Computed properties of Fe3Se2 (Cmcm)

Fe3Se2 was derived from Ni3S2 (Cmcm) by replacing S by Se, then replacing Ni by Fe.

How was it computed?
We optimised the atoms and lattice with plane-wave PBEsol in GPAW, keeping the symmetry. For comparison we relaxed it with the machine-learned potential PET-OMat-S.

Computing times, on virtual CPUs of a shared Intel Xeon server
Method | k-points | One run
PBEsol (GPAW) | 10×10×5 | 5.1 min on 8 CPUs
PET-OMat-S | n/a | under 1 s on 1 CPU
PBEsol+DMFT (w2dynamics) | 10×10×6 | not given
One run is the wall time to compute the 10-atom cell from scratch, at fixed geometry with those k-points, plus any analysis of its bands, orbitals and charges, which differs between methods. DMFT's k-points and times are for primitive cells, which can have fewer atoms, and one run covers its bands and all the iterations of its loop.

A machine-learned potential finds that this structure, once disturbed, distorts and gains at least 5 meV per atom. The density of states is a broadened average over interpolated bands, and can be 20% or more from the value at the Fermi level itself. The spins were started parallel, and another order may lie lower.

Where are the atoms?
The crystal is orthorhombic (Cmcm). Its primitive cell in POSCAR format:
Fe3Se2
1.0
1.6974 -5.7068 0
1.6974 5.7068 0
0 0 6.8469
Se Fe
4 6
Direct
0 0 0
0 0 0.5
0.7478 0.2522 0.25
0.2522 0.7478 0.75
0.5353 0.4647 0.25
0.4647 0.5353 0.75
0.6584 0.3416 0.5566
0.3416 0.6584 0.4434
0.3416 0.6584 0.0566
0.6584 0.3416 0.9434

What does the calculation predict?
Property | Method and value
Formation energy (eV/atom) | PBEsol gives −0.021, PET-OMat-S gives 0.038
Spin moment per atom (μB) | PBEsol gives 0.94
Volume per atom (Å³) | PBEsol gives 13.26, PET-OMat-S gives 14.63
Bulk modulus (GPa) | PET-OMat-S gives 62
Density of states at E_F (states/eV per atom) | PBEsol gives 1.16

It has no band gap in PBEsol, and the states at the Fermi level are mainly Fe d. Dynamical mean-field theory (PBEsol+DMFT in w2dynamics; U = 6.6 eV and J = 0.82 eV on Fe d; a static U of 3 eV on Se p) describes the paramagnet at 600 K. Such results depend on U and J, and some true Mott insulators stay metals. The paramagnet is a metal whose quasiparticles are damped, so its mass enhancement is rough. It has a mass enhancement of 2.8 and unscreened d moments of up to 1.4 μB.

What is known of its stability?
At 0 K, PET-OMat-S finds it unstable, with imaginary vibration in a supercell of 80 atoms (down to 80i cm⁻¹).